Relaxed structures from a DFT study of As on Ge's site in GeSe2 (I-42d)

They can include metastable forms and reference structures, such as a clean host or a free molecule. Learned potentials proposed many of the starting structures, and made any amorphous part.

A periodic cell (1 As, 15 Ge and 32 Se atoms, charge +1), relaxed in r2SCAN+rVV10:
48
Lattice="-11.5864 0 0 0 -11.5864 0 -5.7932 -5.7932 9.6418" pbc="T T T"
Ge -5.795 -5.79 0
Se -10.159 -10.16 1.223
Se -4.355 -10.144 1.206
Se -7.235 -7.242 1.201
Se -1.455 -7.246 1.183
Se -4.353 -4.351 1.21
Se -10.124 -4.344 1.191
Se -7.227 -1.448 1.2
Se -1.413 -1.437 1.216
Ge -11.63 -8.671 2.43
Ge -5.801 -8.694 2.402
Ge -11.534 -2.916 2.436
Ge -5.786 -2.894 2.406
Se -4.312 -13.025 3.57
Se -13.033 -10.138 3.64
Se -7.284 -10.144 3.561
Se -10.124 -7.255 3.581
Se -4.361 -7.252 3.619
Se -13.052 -4.323 3.578
Se -7.23 -4.332 3.622
Se -10.147 -13.026 3.657
Ge -8.676 -14.48 4.826
Ge -2.895 -14.461 4.808
Ge -8.694 -8.702 4.806
Ge -2.912 -8.685 4.824
Se -13.048 -13.023 6.024
Se -10.12 -10.154 6.017
Se -7.248 -7.229 5.985
Se -4.337 -4.356 5.981
Se -10.129 -4.323 6.048
Se -7.238 -13.075 6.079
Se -4.341 -10.099 6.073
Se -13.046 -7.264 6.057
Ge -14.484 -11.58 7.243
Ge -8.685 -11.591 7.243
Ge -14.462 -5.758 7.202
Ge -8.717 -5.831 7.2
Se -13.04 -15.926 8.446
Se -7.22 -15.947 8.398
Se -15.93 -13.023 8.445
Se -10.142 -13.025 8.436
Se -13.029 -10.14 8.433
Se -7.236 -10.14 8.435
Se -15.956 -7.223 8.411
Se -10.126 -7.249 8.457
Ge -5.793 -11.581 9.64
Ge -11.586 -5.793 9.64
As -5.793 -5.789 9.631

A periodic cell (1 As, 15 Ge and 32 Se atoms, charge -1), relaxed in r2SCAN+rVV10:
48
Lattice="-11.5864 0 0 0 -11.5864 0 -5.7932 -5.7932 9.6418" pbc="T T T"
Ge -5.807 -11.584 0.009
Ge -5.777 -5.783 0.013
As -11.563 -11.58 0.451
Se -9.814 -9.626 1.045
Se -1.729 -1.877 1.033
Se -7.277 -7.276 1.134
Se -4.3 -4.271 1.141
Se -4.388 -10.148 1.241
Se -1.373 -7.188 1.238
Se -10.197 -4.374 1.232
Se -7.23 -1.441 1.232
Ge -5.828 -8.66 2.407
Ge -11.374 -8.558 2.378
Ge -11.774 -2.992 2.377
Ge -5.766 -2.897 2.404
Se -10.25 -13.093 3.517
Se -12.893 -10.085 3.471
Se -4.293 -7.216 3.508
Se -7.26 -4.364 3.528
Se -4.365 -13.078 3.695
Se -7.212 -10.058 3.72
Se -10.155 -7.123 3.833
Se -13.021 -4.441 3.796
Ge -2.815 -8.676 4.684
Ge -8.73 -2.908 4.714
Ge -8.674 -8.615 4.913
Ge -14.497 -2.949 4.879
Se -7.287 -13.041 5.896
Se -4.27 -10.078 5.912
Se -13.045 -13.026 6.006
Se -10.128 -10.124 6.038
Se -13.086 -7.239 6.034
Se -10.045 -4.33 6.092
Se -4.381 -4.341 6.115
Se -7.186 -7.242 6.152
Ge -8.71 -11.645 7.179
Ge -14.448 -11.516 7.175
Ge -14.57 -5.848 7.303
Ge -8.579 -5.733 7.341
Se -15.91 -12.969 8.324
Se -7.235 -10.206 8.328
Se -13.028 -15.975 8.384
Se -10.138 -13.052 8.44
Se -13.009 -10.114 8.43
Se -10.128 -7.184 8.418
Se -7.14 -15.959 8.631
Se -15.99 -7.201 8.609
Ge -5.778 -11.585 9.591

A periodic cell (1 As, 15 Ge and 32 Se atoms, atomic moments summing to 0.7 μB), relaxed in r2SCAN+rVV10:
48
Lattice="-11.5864 0 0 0 -11.5864 0 -5.7932 -5.7932 9.6418" pbc="T T T"
Ge -5.79 -11.582 0.038
As -11.558 -11.586 0.198
Se -9.993 -9.831 1.12
Se -1.585 -1.696 1.145
Se -4.342 -10.141 1.235
Se -7.218 -7.239 1.183
Se -1.425 -7.183 1.218
Se -10.152 -4.371 1.216
Se -4.346 -4.329 1.2
Se -7.238 -1.444 1.23
Ge -5.774 -8.66 2.412
Ge -11.519 -8.587 2.412
Ge -11.647 -2.971 2.415
Ge -5.797 -2.905 2.419
Se -10.207 -13.067 3.585
Se -12.952 -10.101 3.562
Se -7.212 -10.077 3.649
Se -4.292 -7.227 3.584
Se -7.266 -4.347 3.598
Se -4.357 -13.072 3.653
Se -10.125 -7.16 3.698
Se -13.044 -4.4 3.694
Ge -14.43 -8.678 4.778
Ge -8.678 -8.645 4.843
Ge -14.483 -2.917 4.85
Ge -8.715 -2.896 4.791
Se -13.037 -13.019 6.007
Se -7.265 -13.036 5.975
Se -10.114 -10.132 6.005
Se -4.304 -10.095 5.986
Se -13.026 -7.251 6.049
Se -7.23 -7.23 6.076
Se -10.113 -4.318 6.084
Se -4.345 -4.35 6.065
Ge -14.468 -11.557 7.203
Ge -8.686 -11.592 7.204
Ge -14.485 -5.806 7.246
Ge -8.664 -5.773 7.272
Se -13.03 -15.956 8.45
Se -15.919 -13.002 8.388
Se -10.127 -13.022 8.43
Se -13.026 -10.129 8.428
Se -7.223 -10.148 8.375
Se -7.187 -15.958 8.5
Se -15.948 -7.217 8.469
Se -10.126 -7.213 8.459
Ge -11.573 -11.571 9.627
Ge -5.785 -11.576 9.607

A periodic cell (1 As, 31 Ge and 64 Se atoms, charge +1), relaxed in r2SCAN+rVV10:
96
Lattice="0 -11.5864 -9.6418 -11.5864 0 -9.6418 11.5864 0 -9.6418" pbc="T T T"
Se -1.439 -10.131 -25.285
Ge 2.897 -8.699 -24.104
Se -4.338 -10.149 -22.905
Se 1.453 -10.136 -22.898
Se -1.459 -7.243 -22.904
Ge 2.896 -11.585 -21.692
Ge 2.895 -5.796 -21.692
Se -7.248 -10.139 -20.465
Se -1.45 -10.149 -20.49
Se 4.352 -10.144 -20.498
Se -4.345 -7.234 -20.498
Se 1.453 -7.239 -20.488
Se -1.443 -4.357 -20.497
Ge 5.784 -11.584 -19.279
Ge -0.001 -5.801 -19.293
Ge 5.794 -5.794 -19.278
Se -10.16 -10.152 -18.071
Se -4.348 -10.134 -18.086
Se 1.437 -10.136 -18.081
Se 7.23 -10.143 -18.077
Se -7.227 -7.237 -18.078
Se -1.44 -7.23 -18.072
Se 4.355 -7.239 -18.074
Se -4.359 -4.348 -18.081
Se 1.452 -4.337 -18.109
Se -1.427 -1.433 -18.067
Ge -5.791 -8.694 -16.88
Ge -0.002 -8.69 -16.877
Ge 5.792 -8.689 -16.874
Ge 11.544 -8.664 -16.851
Ge 0.044 -2.924 -16.852
Se -7.262 -10.133 -15.695
Se -1.45 -10.134 -15.672
Se 4.34 -10.126 -15.674
Se -10.115 -7.26 -15.707
Se 7.242 -7.254 -15.67
Se 1.435 -7.248 -15.664
Se -7.226 -4.333 -15.651
Se -1.471 -4.328 -15.709
Se 4.343 -4.334 -15.672
Se -4.327 -1.456 -15.692
Se -4.364 -7.256 -15.646
Se 1.436 -1.457 -15.638
Ge -2.889 -8.69 -14.469
Ge 2.9 -8.677 -14.477
Ge 8.678 -8.687 -14.453
Ge -2.895 -2.889 -14.462
Ge 2.911 -2.9 -14.452
Se 1.455 -10.149 -13.29
Se -7.256 -7.226 -13.285
Se 4.334 -7.241 -13.26
Se -4.331 -4.359 -13.281
Se 1.46 -4.34 -13.258
Se 7.253 -4.343 -13.257
Se -1.453 -1.448 -13.259
Se 4.339 -1.434 -13.265
Se -4.331 -10.111 -13.22
Se -1.457 -7.257 -13.241
Se -10.13 -4.326 -13.238
Se -7.254 -1.473 -13.226
Ge 2.927 -11.545 -12.084
Ge 2.898 -5.792 -12.055
Ge 8.689 -5.796 -12.056
Ge -2.896 -0.002 -12.051
Ge 8.66 -0.046 -12.083
Ge -2.895 -5.791 -12.048
Se -1.435 -10.169 -10.862
Se -4.351 -7.229 -10.854
Se 1.441 -7.231 -10.858
Se -7.238 -4.36 -10.851
Se 4.345 -4.355 -10.853
Se -10.155 -1.421 -10.866
Se -4.354 -1.444 -10.86
Se 1.448 -1.438 -10.852
Se -1.456 -4.348 -10.842
Se 7.244 -1.45 -10.826
Ge 0.003 -5.785 -9.651
Ge 5.795 -5.795 -9.652
As -11.586 -0.002 -9.642
Ge -5.782 -0.004 -9.638
Ge 0 0 -9.643
Se -1.45 -7.247 -8.463
Se 1.441 -4.353 -8.433
Se -4.354 -4.345 -8.436
Se 4.348 -1.452 -8.442
Se -7.229 -1.442 -8.432
Se -1.438 -1.448 -8.435
Ge -5.791 -2.899 -7.231
Ge 0.001 -2.897 -7.235
Ge 5.792 -2.895 -7.238
Se -1.438 -4.34 -6.026
Se -4.343 -1.46 -6.027
Se 1.447 -1.454 -6.027
Ge -2.9 -2.91 -4.836
Ge 2.891 -2.897 -4.828
Se -1.455 -1.437 -3.652

A periodic cell (1 As, 31 Ge and 64 Se atoms, charge -1), relaxed in r2SCAN+rVV10:
96
Lattice="0 -11.5864 -9.6418 -11.5864 0 -9.6418 11.5864 0 -9.6418" pbc="T T T"
As 0 -11.575 -28.48
Se -1.249 -10.142 -25.508
Ge -2.762 -8.804 -24.249
Se -4.248 -10.184 -23.013
Se -1.421 -7.323 -22.981
Se 1.467 -10.076 -22.896
Ge 2.872 -11.564 -21.721
Ge -8.736 -11.558 -21.587
Ge 2.896 -5.773 -21.6
Se -7.165 -10.096 -20.558
Se -4.422 -7.281 -20.565
Se -1.523 -4.478 -20.563
Se -1.432 -10.153 -20.506
Se 4.327 -10.186 -20.454
Se 1.431 -7.261 -20.486
Ge 0.007 -11.585 -19.282
Ge -5.758 -11.502 -19.273
Ge -0.069 -5.866 -19.296
Ge 5.801 -5.789 -19.193
Se -9.841 -9.652 -18.327
Se -1.752 -1.933 -18.319
Se 7.215 -10.23 -18.065
Se 1.424 -10.139 -18.054
Se -1.508 -7.325 -18.102
Se -7.259 -7.235 -18.116
Se -4.318 -4.332 -18.126
Se -4.334 -10.062 -18.048
Se 4.361 -7.258 -18.014
Se 1.316 -4.444 -18.031
Ge 5.792 -8.758 -16.868
Ge -0.047 -8.713 -16.854
Ge -11.342 -8.575 -16.938
Ge -5.795 -8.619 -16.852
Ge -5.781 -2.955 -16.852
Ge -0.245 -3.005 -16.938
Se 1.25 -1.438 -15.866
Se 7.324 -7.351 -15.739
Se 1.412 -7.268 -15.673
Se 4.271 -4.228 -15.748
Se -1.47 -10.131 -15.597
Se 4.325 -10.144 -15.621
Se -7.179 -10.049 -15.575
Se -4.332 -7.212 -15.615
Se -7.246 -4.359 -15.615
Se -4.402 -1.528 -15.564
Se -10.113 -7.128 -15.504
Se -1.466 -4.452 -15.496
Ge 2.771 -2.776 -14.616
Ge -2.92 -8.687 -14.392
Ge 2.87 -8.68 -14.444
Ge -8.645 -8.605 -14.4
Ge -2.932 -2.973 -14.395
Ge -8.654 -2.884 -14.389
Se 4.327 -7.159 -13.357
Se 7.268 -4.417 -13.357
Se 4.255 -1.392 -13.384
Se 1.429 -4.255 -13.345
Se -1.459 -1.498 -13.255
Se -4.311 -10.163 -13.176
Se 1.444 -10.078 -13.166
Se -7.269 -1.404 -13.168
Se -1.467 -7.288 -13.146
Se -7.213 -7.208 -13.124
Se -4.362 -4.362 -13.11
Se -10.107 -4.284 -13.144
Ge 8.664 -5.923 -12.154
Ge 2.928 -5.656 -12.156
Ge -2.864 -0.017 -12.072
Ge -2.884 -5.804 -11.953
Ge 8.738 -0.014 -11.953
Se 1.524 -7.097 -10.921
Se 4.418 -4.294 -10.918
Se 7.169 -1.478 -10.926
Se 1.439 -1.429 -10.874
Se -1.426 -4.313 -10.832
Se -4.322 -1.393 -10.807
Se -1.398 -10.229 -10.696
Se -4.306 -7.232 -10.707
Se -7.269 -4.349 -10.707
Se -10.189 -1.34 -10.687
Ge 5.795 -5.786 -9.667
Ge 0.078 -5.708 -9.647
Ge 5.766 -0.074 -9.635
Se 1.518 -4.251 -8.454
Se -1.312 -7.131 -8.387
Se -4.346 -4.316 -8.377
Se 4.343 -1.511 -8.403
Se -1.411 -1.438 -8.405
Se -7.205 -1.345 -8.418
Ge 0.058 -2.865 -7.205
Ge -5.779 -2.821 -7.229
Se -1.401 -4.31 -6.025
Se -4.313 -1.434 -5.981
Se 1.478 -1.443 -5.95
Ge -2.86 -2.897 -4.8
Se -1.437 -1.489 -3.531

A periodic cell (32 Ge and 64 Se atoms), relaxed in r2SCAN+rVV10:
96
Lattice="0 -11.5864 -9.6418 -11.5864 0 -9.6418 11.5864 0 -9.6418" pbc="T T T"
Se -1.448 -10.128 -25.314
Se -4.334 -10.14 -22.902
Se 1.459 -10.139 -22.902
Se -1.458 -7.243 -22.907
Ge 2.895 -5.798 -21.689
Se 4.338 -10.154 -20.488
Se -7.236 -10.148 -20.494
Se -1.447 -10.148 -20.492
Se -4.348 -7.231 -20.497
Se 1.445 -7.237 -20.491
Se -1.454 -4.361 -20.49
Ge -5.785 -11.582 -19.286
Ge -0.003 -5.8 -19.286
Ge 5.794 -5.794 -19.28
Ge 0 -0.001 -19.281
Se -10.147 -10.138 -18.08
Se -4.35 -10.132 -18.082
Se 1.436 -10.14 -18.081
Se 7.226 -10.144 -18.084
Se -7.229 -7.243 -18.081
Se -1.438 -7.247 -18.079
Se 4.354 -7.244 -18.081
Se 1.434 -4.351 -18.079
Se -4.356 -4.342 -18.085
Se -1.44 -1.448 -18.077
Ge -5.79 -8.688 -16.873
Ge -0.001 -8.694 -16.872
Ge 5.792 -8.695 -16.877
Ge -5.796 -2.901 -16.872
Ge -0.002 -2.899 -16.874
Se -7.237 -10.128 -15.669
Se -1.448 -10.129 -15.661
Se 4.344 -10.132 -15.672
Se -10.137 -7.256 -15.665
Se 1.449 -7.254 -15.672
Se 7.238 -7.257 -15.669
Se -4.35 -7.25 -15.657
Se -7.239 -4.338 -15.66
Se -1.451 -4.334 -15.667
Se 4.346 -4.332 -15.673
Se -4.35 -1.463 -15.666
Se 1.445 -1.461 -15.668
Ge -8.685 -8.693 -14.462
Ge -2.895 -8.687 -14.457
Ge 2.897 -8.693 -14.469
Ge 8.689 -8.693 -14.465
Ge -8.689 -2.9 -14.457
Ge -2.898 -2.897 -14.461
Ge 2.897 -2.896 -14.465
Se -4.335 -10.132 -13.251
Se 1.463 -10.14 -13.256
Se -1.458 -7.24 -13.253
Se 4.335 -7.239 -13.272
Se -10.128 -4.345 -13.25
Se 1.458 -4.344 -13.262
Se 7.254 -4.347 -13.268
Se -7.25 -1.453 -13.254
Se -1.457 -1.447 -13.263
Se 4.334 -1.447 -13.264
Se -7.251 -7.248 -13.248
Se -4.334 -4.338 -13.243
Ge 2.899 -5.793 -12.061
Ge 8.688 -5.797 -12.06
Ge -8.685 -0.002 -12.051
Ge -2.893 0 -12.056
Ge 2.893 -0.004 -12.056
Ge 8.686 -0.001 -12.052
Ge -2.894 -5.791 -12.047
Se 1.452 -7.228 -10.851
Se 4.346 -4.358 -10.854
Se 1.445 -1.441 -10.853
Se 7.235 -1.441 -10.856
Se -1.452 -10.153 -10.844
Se -4.342 -7.23 -10.843
Se -7.247 -4.359 -10.84
Se -1.446 -4.351 -10.846
Se -10.137 -1.436 -10.847
Se -4.34 -1.436 -10.848
Ge 0.005 -5.789 -9.644
Ge 5.794 -5.794 -9.645
Ge 0.001 -0.001 -9.646
Ge 5.788 -0.007 -9.645
Se -1.433 -7.234 -8.434
Se -4.353 -4.341 -8.441
Se 1.44 -4.339 -8.44
Se 4.352 -1.453 -8.438
Se -7.225 -1.442 -8.439
Se -1.435 -1.446 -8.436
Ge 0.002 -8.69 -7.232
Ge -5.791 -2.894 -7.234
Ge 0.002 -2.895 -7.23
Se -1.449 -4.336 -6.034
Se -4.344 -1.458 -6.026
Se 1.446 -1.46 -6.017
Ge -2.893 -2.898 -4.826
Se -1.461 -1.447 -3.617

A periodic cell (1 As, 31 Ge and 64 Se atoms, atomic moments summing to 0.7 μB), relaxed in r2SCAN+rVV10:
96
Lattice="0 -11.5864 -9.6418 -11.5864 0 -9.6418 11.5864 0 -9.6418" pbc="T T T"
Se -1.364 -10.125 -25.379
Ge -2.854 -8.727 -24.159
Se -4.303 -10.151 -22.94
Se 1.467 -10.114 -22.907
Se -1.458 -7.263 -22.93
Ge -8.697 -11.581 -21.678
Ge 2.885 -11.58 -21.703
Ge 2.893 -5.779 -21.666
Se 4.34 -10.166 -20.478
Se -7.231 -10.143 -20.495
Se -1.447 -10.149 -20.497
Se -4.359 -7.244 -20.504
Se 1.447 -7.247 -20.499
Se -1.459 -4.402 -20.517
Ge -5.783 -11.567 -19.27
Ge -0.014 -5.828 -19.291
Ge 5.791 -5.794 -19.258
As 0.002 0 -19.114
Se -9.995 -9.88 -18.152
Se 7.221 -10.164 -18.064
Se -4.346 -10.118 -18.067
Se 1.429 -10.141 -18.073
Se -1.46 -7.27 -18.089
Se -7.24 -7.238 -18.09
Se 4.345 -7.244 -18.062
Se 1.41 -4.393 -18.062
Se -4.347 -4.349 -18.085
Se -1.588 -1.7 -18.145
Ge -5.792 -8.669 -16.87
Ge -0.012 -8.697 -16.866
Ge 5.789 -8.699 -16.871
Ge -0.078 -2.981 -16.872
Ge -5.794 -2.916 -16.87
Se -1.455 -10.136 -15.658
Se 4.34 -10.136 -15.664
Se 1.431 -7.253 -15.661
Se 7.266 -7.276 -15.684
Se -4.328 -7.24 -15.669
Se -7.258 -4.344 -15.671
Se 4.319 -4.307 -15.685
Se 1.358 -1.462 -15.733
Se -7.223 -10.101 -15.642
Se -10.127 -7.174 -15.592
Se -1.469 -4.414 -15.593
Se -4.368 -1.484 -15.635
Ge -2.901 -8.693 -14.454
Ge 2.89 -8.69 -14.467
Ge -8.687 -2.895 -14.456
Ge 2.851 -2.86 -14.514
Ge -8.672 -8.652 -14.446
Ge -2.918 -2.936 -14.443
Se 4.333 -7.227 -13.288
Se 7.255 -4.36 -13.289
Se 1.453 -4.322 -13.282
Se -1.47 -1.47 -13.269
Se 4.301 -1.435 -13.299
Se -4.329 -10.138 -13.233
Se 1.457 -10.128 -13.24
Se -1.465 -7.273 -13.215
Se -7.241 -7.219 -13.217
Se -4.353 -4.364 -13.214
Se -10.128 -4.312 -13.217
Se -7.259 -1.448 -13.24
Ge 2.906 -5.761 -12.087
Ge 8.679 -5.827 -12.085
Ge -2.886 -0.007 -12.061
Ge -2.897 -5.804 -12.024
Ge 8.697 -0.009 -12.035
Se 1.458 -7.186 -10.876
Se -1.453 -4.335 -10.854
Se 4.355 -4.345 -10.861
Se 1.442 -1.436 -10.859
Se 7.226 -1.445 -10.857
Se -1.425 -10.17 -10.823
Se -4.335 -7.236 -10.803
Se -7.255 -4.35 -10.8
Se -10.164 -1.418 -10.828
Se -4.344 -1.419 -10.841
Ge 0.013 -5.758 -9.653
Ge 5.794 -5.793 -9.652
Ge -0.001 0 -9.645
Ge 5.782 -0.02 -9.629
Se -1.41 -7.189 -8.42
Se -4.351 -4.34 -8.426
Se 1.454 -4.317 -8.447
Se 4.343 -1.463 -8.419
Se -7.226 -1.423 -8.424
Se -1.434 -1.443 -8.43
Ge 0.075 -8.609 -7.234
Ge -5.79 -2.885 -7.23
Ge 0.008 -2.889 -7.225
Se -1.434 -4.333 -6.02
Se 1.45 -1.451 -6.013
Se -4.344 -1.449 -6.02
Ge -2.891 -2.895 -4.826
Se -1.455 -1.461 -3.598

A periodic cell (1 As, 15 Ge and 32 Se atoms, charge +1), relaxed in HSE06:
48
Lattice="-11.5864 0 0 0 -11.5864 0 -5.7932 -5.7932 9.6418" pbc="T T T"
Ge -5.797 -11.587 0.006
Ge -5.797 -5.789 0.002
Se -10.177 -10.158 1.206
Se -4.361 -10.143 1.194
Se -1.436 -7.25 1.181
Se -7.217 -7.245 1.202
Se -4.368 -4.354 1.213
Se -10.144 -4.345 1.195
Se -7.227 -1.453 1.194
Se -1.408 -1.44 1.204
Ge -11.63 -8.672 2.431
Ge -5.795 -8.697 2.396
Ge -11.537 -2.913 2.434
Ge -5.788 -2.889 2.399
Se -10.135 -13.051 3.648
Se -4.323 -13.037 3.576
Se -13.035 -10.115 3.646
Se -7.264 -10.124 3.578
Se -10.122 -7.273 3.576
Se -4.354 -7.269 3.611
Se -13.05 -4.304 3.581
Se -7.232 -4.306 3.618
Ge -8.669 -14.478 4.837
Ge -2.897 -14.454 4.807
Ge -8.698 -8.712 4.806
Ge -2.924 -8.691 4.832
Se -13.062 -13.029 6.031
Se -10.113 -10.151 6.025
Se -7.266 -7.242 5.984
Se -4.321 -4.35 5.981
Se -7.245 -13.064 6.074
Se -4.343 -10.121 6.06
Se -13.065 -7.266 6.053
Se -10.111 -4.33 6.051
Ge -14.486 -11.579 7.24
Ge -8.683 -11.588 7.24
Ge -14.457 -5.75 7.196
Ge -8.713 -5.836 7.197
Se -7.224 -15.969 8.415
Se -13.039 -15.942 8.448
Se -15.927 -13.008 8.449
Se -10.138 -13.002 8.439
Se -13.025 -10.157 8.428
Se -7.235 -10.151 8.435
Se -15.947 -7.191 8.427
Se -10.125 -7.226 8.46
Ge -5.794 -11.58 9.637
As -5.799 -5.791 9.637

A periodic cell (1 As, 15 Ge and 32 Se atoms, net moment 1 μB), relaxed in HSE06:
48
Lattice="-11.5864 0 0 0 -11.5864 0 -5.7932 -5.7932 9.6418" pbc="T T T"
Ge -5.792 -11.581 0.03
As -11.565 -11.583 0.18
Se -10.012 -9.86 1.129
Se -4.358 -10.14 1.227
Se -7.212 -7.243 1.188
Se -1.412 -7.198 1.205
Se -10.165 -4.362 1.209
Se -4.359 -4.33 1.205
Se -1.562 -1.68 1.155
Se -7.224 -1.444 1.223
Ge -5.774 -8.662 2.411
Ge -11.514 -8.588 2.406
Ge -11.651 -2.975 2.417
Ge -5.799 -2.902 2.417
Se -10.203 -13.092 3.586
Se -4.355 -13.08 3.645
Se -12.952 -10.068 3.572
Se -4.295 -7.238 3.581
Se -7.264 -4.328 3.601
Se -7.21 -10.062 3.654
Se -10.128 -7.178 3.699
Se -13.039 -4.385 3.708
Ge -14.44 -8.675 4.784
Ge -8.68 -8.646 4.845
Ge -14.489 -2.914 4.848
Ge -8.71 -2.893 4.798
Se -13.053 -13.026 6.012
Se -7.27 -13.035 5.982
Se -10.108 -10.131 6.006
Se -4.292 -10.11 5.982
Se -13.04 -7.252 6.049
Se -7.239 -7.234 6.074
Se -10.096 -4.325 6.076
Se -4.333 -4.348 6.065
Ge -14.471 -11.562 7.206
Ge -8.684 -11.587 7.201
Ge -14.485 -5.802 7.244
Ge -8.661 -5.778 7.268
Se -13.027 -15.964 8.44
Se -15.922 -12.988 8.395
Se -10.126 -12.995 8.433
Se -7.223 -10.159 8.378
Se -13.022 -10.149 8.427
Se -7.184 -15.967 8.486
Se -15.948 -7.196 8.471
Se -10.12 -7.198 8.464
Ge -11.578 -11.573 9.639
Ge -5.787 -11.573 9.611

A periodic cell (1 As, 15 Ge and 32 Se atoms, charge -1), relaxed in HSE06:
48
Lattice="-11.5864 0 0 0 -11.5864 0 -5.7932 -5.7932 9.6418" pbc="T T T"
Ge -5.8 -11.583 0.011
Ge -5.782 -5.781 0.007
As -11.569 -11.577 0.454
Se -9.846 -9.627 1.032
Se -1.701 -1.892 1.03
Se -7.249 -7.268 1.137
Se -4.327 -4.29 1.147
Se -4.388 -10.14 1.229
Se -1.364 -7.188 1.225
Se -10.205 -4.378 1.228
Se -7.215 -1.448 1.221
Ge -5.811 -8.656 2.403
Ge -11.375 -8.551 2.369
Ge -11.774 -3.006 2.375
Ge -5.775 -2.903 2.402
Se -10.254 -13.125 3.521
Se -12.889 -10.046 3.487
Se -4.289 -7.229 3.518
Se -7.265 -4.345 3.539
Se -4.368 -13.098 3.686
Se -7.204 -10.035 3.713
Se -10.167 -7.132 3.833
Se -13.014 -4.432 3.808
Ge -14.404 -8.672 4.698
Ge -8.735 -2.91 4.726
Ge -8.676 -8.609 4.896
Ge -14.498 -2.95 4.872
Se -7.301 -13.038 5.899
Se -4.256 -10.098 5.904
Se -13.064 -13.029 6.006
Se -10.106 -10.126 6.022
Se -13.103 -7.244 6.053
Se -7.209 -7.245 6.148
Se -10.036 -4.339 6.095
Se -4.364 -4.339 6.115
Ge -8.696 -11.626 7.177
Ge -14.463 -11.531 7.178
Ge -14.564 -5.833 7.311
Ge -8.587 -5.744 7.345
Se -15.916 -12.967 8.335
Se -7.23 -10.196 8.327
Se -13.024 -15.978 8.398
Se -10.135 -13.016 8.434
Se -13.012 -10.141 8.421
Se -10.121 -7.183 8.438
Se -7.131 -15.987 8.619
Se -15.995 -7.161 8.612
Ge -5.782 -11.578 9.586

A periodic cell (1 As, 15 Ge and 32 Se atoms, charge +1), relaxed in DD-RSH-CAM:
48
Lattice="-11.5864 0 0 0 -11.5864 0 -5.7932 -5.7932 9.6418" pbc="T T T"
Ge -5.794 -0.001 -0.001
Se -10.194 -10.161 1.203
Se -4.372 -10.141 1.196
Se -7.213 -7.243 1.199
Se -1.436 -7.248 1.18
Se -4.377 -4.353 1.216
Se -10.151 -4.344 1.197
Se -7.219 -1.452 1.19
Se -1.396 -1.433 1.198
Ge -11.635 -8.668 2.432
Ge -5.796 -8.692 2.399
Ge -11.536 -2.91 2.436
Ge -5.791 -2.888 2.402
Se -10.132 -13.052 3.646
Se -4.327 -13.039 3.58
Se -13.033 -10.117 3.644
Se -7.254 -10.125 3.582
Se -10.119 -7.283 3.574
Se -4.35 -7.271 3.611
Se -13.05 -4.298 3.578
Se -7.231 -4.309 3.617
Ge -8.666 -14.478 4.832
Ge -2.897 -14.453 4.805
Ge -8.691 -8.715 4.804
Ge -2.923 -8.694 4.827
Se -13.068 -13.031 6.032
Se -10.109 -10.148 6.022
Se -7.271 -7.245 5.991
Se -4.32 -4.346 5.981
Se -7.256 -13.058 6.072
Se -4.336 -10.128 6.051
Se -13.08 -7.267 6.061
Se -10.1 -4.327 6.052
Ge -14.486 -11.579 7.24
Ge -8.685 -11.583 7.242
Ge -8.713 -5.837 7.202
Ge -14.461 -5.743 7.2
Se -7.221 -15.978 8.425
Se -13.036 -15.941 8.448
Se -15.924 -13.007 8.449
Se -10.135 -13.002 8.439
Se -13.025 -10.161 8.429
Se -7.235 -10.155 8.439
Se -15.946 -7.187 8.432
Se -10.126 -7.229 8.456
Ge -11.588 -11.583 9.641
Ge -5.792 -11.582 9.636
As -5.796 -5.793 9.633

A periodic cell (1 As, 15 Ge and 32 Se atoms, net moment 1 μB), relaxed in DD-RSH-CAM:
48
Lattice="-11.5864 0 0 0 -11.5864 0 -5.7932 -5.7932 9.6418" pbc="T T T"
Ge -5.791 -11.582 0.024
As -11.564 -11.583 0.183
Se -10.018 -9.857 1.123
Se -1.558 -1.685 1.147
Se -4.368 -10.14 1.228
Se -7.203 -7.242 1.188
Se -1.404 -7.198 1.204
Se -10.175 -4.362 1.211
Se -4.369 -4.331 1.205
Se -7.215 -1.444 1.222
Ge -5.775 -8.661 2.416
Ge -11.512 -8.589 2.407
Ge -11.652 -2.973 2.419
Ge -5.799 -2.902 2.422
Se -10.203 -13.093 3.586
Se -4.355 -13.08 3.645
Se -12.95 -10.067 3.571
Se -4.294 -7.239 3.582
Se -7.263 -4.329 3.601
Se -7.209 -10.063 3.653
Se -10.128 -7.179 3.698
Se -13.038 -4.384 3.707
Ge -14.439 -8.676 4.779
Ge -8.679 -8.647 4.84
Ge -14.488 -2.914 4.843
Ge -8.71 -2.893 4.793
Se -13.063 -13.026 6.013
Se -7.28 -13.035 5.983
Se -10.099 -10.13 6.005
Se -4.283 -10.11 5.982
Se -13.052 -7.252 6.053
Se -7.249 -7.235 6.074
Se -10.085 -4.326 6.076
Se -4.325 -4.347 6.063
Ge -14.471 -11.561 7.21
Ge -8.684 -11.586 7.205
Ge -14.487 -5.799 7.25
Ge -8.66 -5.778 7.274
Se -13.026 -15.963 8.441
Se -15.922 -12.987 8.393
Se -10.125 -12.995 8.432
Se -7.223 -10.16 8.378
Se -13.021 -10.15 8.427
Se -7.179 -15.973 8.491
Se -15.952 -7.189 8.477
Se -10.119 -7.199 8.464
Ge -11.577 -11.573 9.634
Ge -5.786 -11.573 9.606
